Relaxed structures: Ni6InAs

Biaxial strain was applied to Ni6InAs in the (100) plane. Positive strain is tensile. Indices refer to the conventional cell of the ordered crystal (P4/mmm). The atoms and the rest of the lattice relaxed, so that the only stress is the imposed one.

Ni6InAs (P4/mmm), -1.2% biaxial strain in the (100) plane, relaxed in PBEsol (GPAW):
{"group": "Pmmm", "cell": {"a": 3.57, "b": 3.667, "c": 7.112}, "sites": [["As", "1a", 0, 0, 0], ["In", "1c", 0, 0, 0.5], ["Ni", "1f", 0.5, 0.5, 0], ["Ni", "1h", 0.5, 0.5, 0.5], ["Ni", "2r", 0, 0.5, 0.2365], ["Ni", "2s", 0.5, 0, 0.233]]}

Ni6InAs (P4/mmm), +1.2% biaxial strain in the (100) plane, relaxed in PBEsol (GPAW):
{"group": "Pmmm", "cell": {"a": 3.56, "b": 3.657, "c": 7.285}, "sites": [["As", "1a", 0, 0, 0], ["In", "1c", 0, 0, 0.5], ["Ni", "1f", 0.5, 0.5, 0], ["Ni", "1h", 0.5, 0.5, 0.5], ["Ni", "2r", 0, 0.5, 0.2368], ["Ni", "2s", 0.5, 0, 0.2331]]}

Ni6InAs (P4/mmm), +2.4% biaxial strain in the (100) plane, relaxed in PBEsol (GPAW):
{"group": "Pmmm", "cell": {"a": 3.505, "b": 3.7, "c": 7.371}, "sites": [["As", "1a", 0, 0, 0], ["In", "1c", 0, 0, 0.5], ["Ni", "1f", 0.5, 0.5, 0], ["Ni", "1h", 0.5, 0.5, 0.5], ["Ni", "2r", 0, 0.5, 0.2389], ["Ni", "2s", 0.5, 0, 0.2314]]}

Ni6InAs (P4/mmm), +2.4% biaxial strain in the (100) plane, other dimensions held, relaxed in PBEsol (GPAW):
{"group": "Pmmm", "cell": {"a": 3.614, "b": 3.7, "c": 7.371}, "sites": [["As", "1a", 0, 0, 0], ["In", "1c", 0, 0, 0.5], ["Ni", "1f", 0.5, 0.5, 0], ["Ni", "1h", 0.5, 0.5, 0.5], ["Ni", "2r", 0, 0.5, 0.2359], ["Ni", "2s", 0.5, 0, 0.2322]]}
